Rb4CaNi3F12 (R-3m)

The starting structure is that of Cs4CaMg3F12 (R-3m), with Mg replaced by Ni, and Cs replaced by Rb.

VASP relaxed the atoms and the lattice in PBE+U, with PBE PAW potentials (F, Ca_pv, Ni_pv, Rb_sv), a 520 eV cutoff, Gaussian smearing of 0.05 eV, U = 6.2 eV on Ni d and 5×5×5 k-points along the computed cell's own vectors. r2SCAN was run once at that geometry, with no U, from the same starting spins. The spins are collinear and spin–orbit coupling is left out, so no moment has an orbital part. An atom's moment is the part within a sphere round it, so the atoms' moments needn't add up to the cell's. In a test, such moments on V to Ni lay typically 0.2 to 0.4 μB from measured ordered moments. In a test, a search of spin orders like the one below ended with antiparallel spins for three in four known antiferromagnets, and with parallel ones for seven in eight ferromagnets.

Computing times, on virtual CPUs of a shared Intel Xeon server
Method | k-points | Work | Runs | Total CPU time
PBE+U (VASP) | 5×5×5 | 1 cell of 20 atoms, relaxed | 4 | 3.6 h
r2SCAN (VASP) | 5×5×5 | 1 cell of 20 atoms, fixed geometry | 1 | 2.1 h
A total includes any relaxation, mostly from another method's geometry, and further runs for band edges, spin states, other properties or references, whose cells and meshes can differ.

The PBE+U formation energy is against the pure elements, each relaxed by the same method but with no U on Ni. It includes the fitted corrections of Wang et al. (2021) that the Materials Project uses: −0.462 eV for each F and −2.541 eV for each Ni. In a test on known compounds, such values lay typically 0.05 eV per atom from measured enthalpies, and over 0.18 in one case of ten. It doesn't show whether the crystal is stable against other compounds.

The crystal is trigonal (R-3m). Its 20-atom cell in POSCAR format:
Rb4CaNi3F12
1.0
-6.1082 0 0
3.0541 -5.2898 0
3.0541 1.7633 10.0826
F Ca Ni Rb
12 1 3 4
Direct
0.9116 0.6954 0.1278
0.4324 0.2162 0.1278
0.9116 0.2162 0.1278
0.5676 0.7838 0.8722
0.0884 0.3046 0.8722
0.0884 0.7838 0.8722
0.2086 0.6043 0.3711
0.7668 0.6043 0.3711
0.7668 0.1625 0.3711
0.2332 0.8375 0.6289
0.2332 0.3957 0.6289
0.7914 0.3957 0.6289
0 0 0
0 0.5 0.5
0.8221 0.4111 0.2332
0.1779 0.5889 0.7668
0.2619 0.1309 0.3928
0.7381 0.8691 0.6072
0.4337 0.7169 0.1506
0.5663 0.2831 0.8494

Spin moments in μB, in the same order of atoms:
PBE+U: 0.02 0.02 0.02 0.02 0.02 0.02 0.05 0.05 0.05 0.05 0.05 0.05 0.02 1.82 1.84 1.84 0.00 0.00 0.00 0.00
r2SCAN: 0.04 0.04 0.04 0.04 0.04 0.04 0.08 0.08 0.08 0.08 0.08 0.08 0.03 1.74 1.76 1.76 0.00 0.00 0.00 0.00

Net spin moment of the 20-atom cell: PBE+U gives 6.00 μB, r2SCAN gives 6.00 μB
Formation energy: PBE+U gives −2.926 eV/atom
Volume: PBE+U gives 16.29 Å³ per atom

In PBE+U the state given has parallel spins, and a gap at the computed k-points. Its spins started with sizes of 3 μB on Ni. The crystal was first relaxed from a start with parallel spins, and two other patterns of signs were then tried at that geometry. The first state is the one given. The nearest other had antiparallel spins that don't cancel, with a net moment of 2.00 μB for this cell, and lay within 1 meV per atom of Ni of it, above or below. So small a difference leaves the true order open. The relaxation kept the symmetry of the atoms and their starting spins. Any distortions of under 0.02 Å were then averaged out.